Relaxed structures: Ge2As2Te5

In Ge2As2Te5, one As atom in 8 was replaced by Be, Nb or W. All runs used one cell of 36 atoms, in which the atoms and the lattice relaxed.

Be substituting for As in Ge2As2Te5 (P-3m1), 1 in 8, relaxed in r2SCAN+rVV10 (VASP):
{"group": "P3m1", "cell": {"a": 8.155, "c": 16.968}, "sites": [["As", "1a", 0, 0, 0.6934], ["As", "3d", 0.5005, 0.001, 0.6764], ["As", "3d", 0.5012, 0.0024, 0.3143], ["Be", "1a", 0, 0, 0.3713], ["Ge", "1b", "1/3", "2/3", 0.9093], ["Ge", "1c", "2/3", "1/3", 0.1196], ["Ge", "3d", 0.1662, 0.3323, 0.102], ["Ge", "3d", 0.3334, 0.1667, 0.89], ["Te", "1a", 0, 0, 0.9986], ["Te", "1b", "1/3", "2/3", 0.2035], ["Te", "1b", "1/3", "2/3", 0.5874], ["Te", "1c", "2/3", "1/3", 0.407], ["Te", "1c", "2/3", "1/3", 0.792], ["Te", "3d", 0.1655, 0.331, 0.4061], ["Te", "3d", 0.1672, 0.3343, 0.7918], ["Te", "3d", 0.3295, 0.1647, 0.2056], ["Te", "3d", 0.3304, 0.1652, 0.5886], ["Te", "3d", 0.5011, 0.0022, 0.9978]]}

Be substituting for As in Ge2As2Te5 (P-3m1), 1 in 8, relaxed in rev-vdW-DF2 (VASP):
{"group": "P3m1", "cell": {"a": 8.22, "c": 16.741}, "sites": [["As", "1a", 0, 0, 0.6864], ["As", "3d", 0.0002, 0.5001, 0.6715], ["As", "3d", 0.5012, 0.0024, 0.3198], ["Be", "1a", 0, 0, 0.3662], ["Ge", "1b", "1/3", "2/3", 0.9067], ["Ge", "1c", "2/3", "1/3", 0.1232], ["Ge", "3d", 0.1661, 0.3323, 0.1044], ["Ge", "3d", 0.334, 0.167, 0.8884], ["Te", "1a", 0, 0, 0.9986], ["Te", "1b", "1/3", "2/3", 0.2085], ["Te", "1b", "1/3", "2/3", 0.5803], ["Te", "1c", "2/3", "1/3", 0.4156], ["Te", "1c", "2/3", "1/3", 0.788], ["Te", "3d", 0.163, 0.326, 0.412], ["Te", "3d", 0.168, 0.336, 0.7881], ["Te", "3d", 0.3256, 0.1628, 0.2114], ["Te", "3d", 0.329, 0.1645, 0.5809], ["Te", "3d", 0.5019, 0.0038, 0.999]]}

Nb substituting for As in Ge2As2Te5 (P-3m1), 1 in 8, spin-polarized, relaxed in r2SCAN+rVV10 (VASP):
{"group": "P3m1", "cell": {"a": 8.241, "c": 16.817}, "sites": [["As", "1a", 0, 0, 0.6743], ["As", "3d", 0.001, 0.5005, 0.321], ["As", "3d", 0.002, 0.501, 0.6843], ["Ge", "1b", "1/3", "2/3", 0.8836], ["Ge", "1c", "2/3", "1/3", 0.0903], ["Ge", "3d", 0.1657, 0.3315, 0.1096], ["Ge", "3d", 0.3341, 0.167, 0.8977], ["Nb", "1a", 0, 0, 0.3117], ["Te", "1a", 0, 0, 0.0007], ["Te", "1b", "1/3", "2/3", 0.2068], ["Te", "1b", "1/3", "2/3", 0.5942], ["Te", "1c", "2/3", "1/3", 0.4108], ["Te", "1c", "2/3", "1/3", 0.7964], ["Te", "3d", 0.0026, 0.5013, 0.0006], ["Te", "3d", 0.1635, 0.327, 0.4049], ["Te", "3d", 0.1662, 0.3323, 0.7931], ["Te", "3d", 0.325, 0.1625, 0.2094], ["Te", "3d", 0.3347, 0.1673, 0.5899]]}

Nb substituting for As in Ge2As2Te5 (P-3m1), 1 in 8, spin-polarized, relaxed in rev-vdW-DF2 (VASP):
{"group": "P3m1", "cell": {"a": 8.301, "c": 16.633}, "sites": [["As", "1a", 0, 0, 0.6724], ["As", "3d", 0.0012, 0.5006, 0.6778], ["As", "3d", 0.5002, 0.0005, 0.3241], ["Ge", "1b", "1/3", "2/3", 0.8855], ["Ge", "1c", "2/3", "1/3", 0.096], ["Ge", "3d", 0.1666, 0.3331, 0.1094], ["Ge", "3d", 0.3329, 0.1665, 0.8944], ["Nb", "1a", 0, 0, 0.3158], ["Te", "1a", 0, 0, 0.0021], ["Te", "1b", "1/3", "2/3", 0.2119], ["Te", "1b", "1/3", "2/3", 0.5867], ["Te", "1c", "2/3", "1/3", 0.4173], ["Te", "1c", "2/3", "1/3", 0.793], ["Te", "3d", 0.0028, 0.5014, 0.002], ["Te", "3d", 0.1613, 0.3226, 0.4103], ["Te", "3d", 0.1661, 0.3322, 0.7901], ["Te", "3d", 0.3246, 0.1623, 0.2151], ["Te", "3d", 0.3336, 0.1668, 0.5832]]}

W substituting for As in Ge2As2Te5 (P-3m1), 1 in 8, spin-polarized, relaxed in r2SCAN+rVV10 (VASP):
{"group": "P3m1", "cell": {"a": 8.221, "c": 16.851}, "sites": [["As", "1a", 0, 0, 0.6773], ["As", "3d", 0, 0.5, 0.6835], ["As", "3d", 0.0011, 0.5006, 0.3197], ["Ge", "1b", "1/3", "2/3", 0.8858], ["Ge", "1c", "2/3", "1/3", 0.0912], ["Ge", "3d", 0.1663, 0.3326, 0.1083], ["Ge", "3d", 0.3325, 0.1663, 0.8967], ["Te", "1a", 0, 0, 0.0003], ["Te", "1b", "1/3", "2/3", 0.2062], ["Te", "1b", "1/3", "2/3", 0.5937], ["Te", "1c", "2/3", "1/3", 0.4097], ["Te", "1c", "2/3", "1/3", 0.7957], ["Te", "3d", 0.0012, 0.5006, 0.0015], ["Te", "3d", 0.1611, 0.3221, 0.4036], ["Te", "3d", 0.1662, 0.3324, 0.794], ["Te", "3d", 0.318, 0.159, 0.2115], ["Te", "3d", 0.3349, 0.1675, 0.5906], ["W", "1a", 0, 0, 0.3118]]}

W substituting for As in Ge2As2Te5 (P-3m1), 1 in 8, spin-polarized, relaxed in rev-vdW-DF2 (VASP):
{"group": "P3m1", "cell": {"a": 8.283, "c": 16.616}, "sites": [["As", "1a", 0, 0, 0.6716], ["As", "3d", 0.5001, 0.0002, 0.677], ["As", "3d", 0.5005, 0.0011, 0.3239], ["Ge", "1b", "1/3", "2/3", 0.8853], ["Ge", "1c", "2/3", "1/3", 0.0961], ["Ge", "3d", 0.1671, 0.3342, 0.1088], ["Ge", "3d", 0.3317, 0.1658, 0.894], ["Te", "1a", 0, 0, 0.0018], ["Te", "1b", "1/3", "2/3", 0.2116], ["Te", "1b", "1/3", "2/3", 0.5859], ["Te", "1c", "2/3", "1/3", 0.4176], ["Te", "1c", "2/3", "1/3", 0.7924], ["Te", "3d", 0.0013, 0.5007, 0.003], ["Te", "3d", 0.1588, 0.3176, 0.4098], ["Te", "3d", 0.1661, 0.3323, 0.7903], ["Te", "3d", 0.3159, 0.158, 0.2176], ["Te", "3d", 0.3334, 0.1667, 0.5821], ["W", "1a", 0, 0, 0.3184]]}
